Relaxed structures: Sr6AlSb2

Films of Sr6AlSb2 with (10-10) faces were cut to different thicknesses. Each has the bulk's composition, and bare surfaces. Indices refer to the conventional cell of the ordered crystal (P-62m). The in-plane lattice was held at the bulk's, and all atoms relaxed.

The (10-10) surface of Sr6AlSb2 (P-62m), 7.5 Å film, relaxed in PBEsol (Quantum ESPRESSO):
9
Lattice="8.6171 0 0 0 5.0818 0 0 0 19.197" pbc="T T F"
Sr 6.64 0 6.514
Sb 8.472 2.541 7.276
Sr 3.059 2.541 7.502
Sr 0.672 0 9.599
Al 4.139 0 9.599
Sr 6.24 2.541 9.599
Sr 3.059 2.541 11.695
Sb 8.472 2.541 11.921
Sr 6.64 0 12.683

The (10-10) surface of Sr6AlSb2 (P-62m), 14.9 Å film, relaxed in PBEsol (Quantum ESPRESSO):
18
Lattice="8.6171 0 0 0 5.0818 0 0 0 26.6594" pbc="T T F"
Sr 6.745 0 6.596
Sr 3.227 2.541 7.344
Sb 0.016 2.541 7.446
Al 4.224 0 9.481
Sr 0.713 0 9.645
Sr 6.352 2.541 9.679
Sr 3.049 2.541 11.328
Sb 8.492 2.541 12.213
Sr 5.959 0 12.748
Sr 1.65 0 13.911
Sb 4.184 2.541 14.446
Sr 7.358 2.541 15.332
Sr 5.021 0 17.014
Sr 2.043 2.541 16.981
Al 8.532 0 17.178
Sb 4.324 2.541 19.213
Sr 7.536 2.541 19.315
Sr 2.436 0 20.063

The (10-10) surface of Sr6AlSb2 (P-62m), 22.4 Å film, relaxed in PBEsol (Quantum ESPRESSO):
27
Lattice="8.6171 0 0 0 5.0818 0 0 0 34.1218" pbc="T T F"
Sr 6.837 0 6.529
Sr 3.295 2.541 7.34
Sb 0.089 2.541 7.416
Al 4.274 0 9.515
Sr 0.786 0 9.629
Sr 6.407 2.541 9.627
Sr 3.116 2.541 11.359
Sb 8.533 2.541 12.159
Sr 5.966 0 12.704
Sr 1.701 0 13.93
Sb 4.188 2.541 14.553
Sr 7.401 2.541 15.195
Sr 4.896 0 17.061
Al 8.505 0 17.061
Sr 2.053 2.541 17.061
Sr 7.401 2.541 18.927
Sb 4.188 2.541 19.569
Sr 1.701 0 20.192
Sr 5.966 0 21.418
Sb 8.533 2.541 21.963
Sr 3.116 2.541 22.763
Sr 0.786 0 24.493
Sr 6.407 2.541 24.495
Al 4.274 0 24.607
Sb 0.089 2.541 26.706
Sr 3.295 2.541 26.782
Sr 6.837 0 27.593
